Crystal record: Sc2Li3Zn4 (Fmmm)

Sc2Li3Zn4 was built from Sc2Cu3Zn4 (Fmmm) by replacing Cu by Li.

Our DFT code relaxed the cell in r2SCAN, with our DFT code's soft PAW datasets, plane waves to 500 eV, Gaussian smearing of 0.1 eV. That geometry also served for the hybrid HSE06 (our DFT code). A copy was also relaxed with PBEsol (our DFT code) and the machine-learned potential PET-OMat-S.

Computing times, on virtual CPUs of a shared AMD EPYC server
Method | k-points | One run
r2SCAN (our DFT code) | 7×7×7 | 62 s on 1 CPU
r2SCAN (GPAW) | 7×7×7 | not given
PBEsol (our DFT code) | 7×7×7 | 34 s on 1 CPU
r2SCAN (our DFT code, second run) | 7×7×7 | 38 s on 1 CPU
HSE06 (our DFT code) | 7×7×7 | 42 s on 6 CPUs
HSE12s (our DFT code) | 7×7×7 | 47 s on 6 CPUs
PET-OMat-S | n/a | under 1 s on 1 CPU
One run is the wall time to compute the 9-atom cell from scratch, at fixed geometry with those k-points, plus any analysis of its bands, orbitals and charges, which differs between methods.

A machine-learned potential finds that this structure, once disturbed, distorts and gains at least 17 meV per atom. HSE06 tends to make a metal's bands too wide and its moments too large, so a GGA is often nearer to measurement. The density of states is a broadened average over interpolated bands, and can be 20% or more from the value at the Fermi level itself.

Property | r2SCAN | HSE06 | PBEsol | PET-OMat-S
Formation energy (eV/atom) | −0.153 | n/a | −0.143 | −0.158
Volume per atom (Å³) | 16.31 | n/a | 15.93 | 16.81
Density of states at E_F (states/eV per atom) | 0.35 | 0.26 | 0.39 | n/a
Highest phonon at Γ (cm⁻¹) | n/a | n/a | 612 | 573

It has no band gap in r2SCAN. It has none in HSE06 or HSE12s either.

At 0 K, PBEsol finds it unstable against strain.

{"space_group": "Fmmm (No. 69)", "abc_angstrom": [4.796, 8.76, 13.978], "angles": [90, 90, 90], "sites": [["Sc", "8i", 0, 0, 0.3549], ["Li", "4a", 0, 0, 0], ["Li", "8e", 0.25, 0.25, 0], ["Zn", "16m", 0, 0.1691, 0.1695]]}